Relaxed structures: Zr6RuS

In Zr6RuS, a fraction x of the Zr atoms was replaced by Hf. Every composition used one cell of 8 atoms with 6 of these sites, and the atoms and the lattice relaxed.

HfZr5RuS (P1), relaxed in PBEsol (Quantum ESPRESSO):
8
Lattice="5.1818 0.0416 -0.0874 0.0784 5.8505 -0.0472 2.3116 0.7967 5.2892" pbc="T T T"
Ru 5.256 5.875 -0.134
Zr 2.513 4.394 0.63
Zr 5.394 2.327 1.085
Zr 2.46 1.254 2.59
S 3.784 3.343 2.573
Zr 5.104 5.434 2.584
Hf 2.185 4.362 4.062
Zr 5.066 2.315 4.516

Hf3Zr3RuS (P1), relaxed in PBEsol (Quantum ESPRESSO):
8
Lattice="5.1521 0.0312 -0.0899 0.0671 5.8208 -0.0253 2.2936 0.8079 5.2655" pbc="T T T"
Ru 5.213 5.853 -0.095
Hf 2.495 4.372 0.636
Zr 5.356 2.33 1.094
Zr 2.449 1.241 2.539
S 3.75 3.331 2.58
Hf 5.068 5.407 2.579
Zr 2.157 4.336 4.071
Hf 5.024 2.292 4.506

Hf5ZrRuS (P1), relaxed in PBEsol (Quantum ESPRESSO):
8
Lattice="5.1368 0.0109 -0.0678 0.0438 5.8084 -0.0321 2.3062 0.7906 5.2624" pbc="T T T"
Hf 2.478 4.344 0.646
Zr 5.335 2.289 1.107
Hf 2.434 1.224 2.581
S 3.741 3.305 2.578
Hf 5.047 5.385 2.6
Hf 2.155 4.322 4.049
Hf 5.015 2.282 4.508
Ru 7.485 6.595 5.162

Hf6RuS (P-1), relaxed in PBEsol (Quantum ESPRESSO):
{"group": "P-1", "cell": {"a": 5.119, "b": 5.797, "c": 5.809, "alpha": 82.56, "beta": 89.67, "gamma": 67.19}, "sites": [["Hf", "2i", 0.0663, 0.7743, 0.6396], ["Hf", "2i", 0.2521, 0.4917, 0.1422], ["Hf", "2i", 0.4171, 0.1329, 0.7254], ["Ru", "1a", 0, 0, 0], ["S", "1h", 0.5, 0.5, 0.5]]}
